Computed properties of InPOTeSe2 (P1)

This crystal was modelled from AlPSSe3 (P1) by replacing S by O, then replacing 33.3% of the Se by Te in an ordered pattern, then replacing Al by In.

Method
r2SCAN: meta-GGA DFT (our DFT code), gave the structure
HSE06: hybrid DFT (our DFT code), relaxed for itself
PBEsol: plane-wave DFT (our DFT code), relaxed for itself

Computing times, on virtual CPUs of a shared AMD EPYC server
Method | k-points | One run
r2SCAN (our DFT code) | 5×5×5 | 1.7 min on 1 CPU
PBEsol (our DFT code) | 5×5×5 | 68 s on 1 CPU
r2SCAN+D3(BJ)-ATM (our DFT code) | 5×5×5 | 40 s on 1 CPU
DD-RSH-CAM (VASP) | 3×3×3 | not given
HSE06 (our DFT code) | 3×3×3 | 63 s on 1 CPU
One run is the wall time to compute the 6-atom cell from scratch, at fixed geometry with those k-points, plus any analysis of its bands, orbitals and charges, which differs between methods. One run of DD-RSH-CAM (VASP) leaves out the run for its permittivity. Semilocal runs correct the energies, forces and stresses of HSE06 (our DFT code) for a coarse k-mesh, and a single run's time leaves them out.

Spin-orbit coupling is left out of the properties listed below, though the crystal holds Te. The formation energy's elemental references include orthorhombic P. The HSE06 k-mesh is coarse, which can put its gap about 0.05 eV off.

Structure
The crystal is triclinic (P1). Its primitive cell in JSON:
{"lattice_angstrom": [[5.4743, 0.2833, -0.0067], [0.3111, 6.3289, 0.2], [2.7902, 3.4267, 4.9666]], "species": ["In", "P", "O", "Te", "Se", "Se"], "fractional": [[0.9837, 0.9922, 0.0164], [0.7568, 0.2505, 0.5294], [0.8449, 0.2527, 0.7176], [0.1712, 0.2301, 0.1804], [0.4463, 0.9055, 0.7344], [0.5759, 0.5939, 0.3401]]}

In has 1 O at 2.16, 2 Se at 2.60 to 2.62 and 1 Te at 2.77 Å.

Stability
At 0 K, r2SCAN finds no imaginary vibration at the zone centre.

Properties
Property | r2SCAN | HSE06 | PBEsol
Band gap (eV) | 1.76 | 2.44 | 1.25
Formation energy (eV/atom) | −0.670 | −0.637 | −0.548
Volume per atom (Å³) | 28.03 | 28.80 | 26.07
Mean static permittivity | 9.2 | n/a | 11.9
Bulk modulus (GPa) | n/a | 16 | 17
Harmonic-mean hole mass (m_e) | 1.10 | 1.18 | 0.83

In r2SCAN the gap is indirect; the valence edge is mainly Se p and Te p. TM in the program VASP has no result, as it relaxes the crystal to another structure.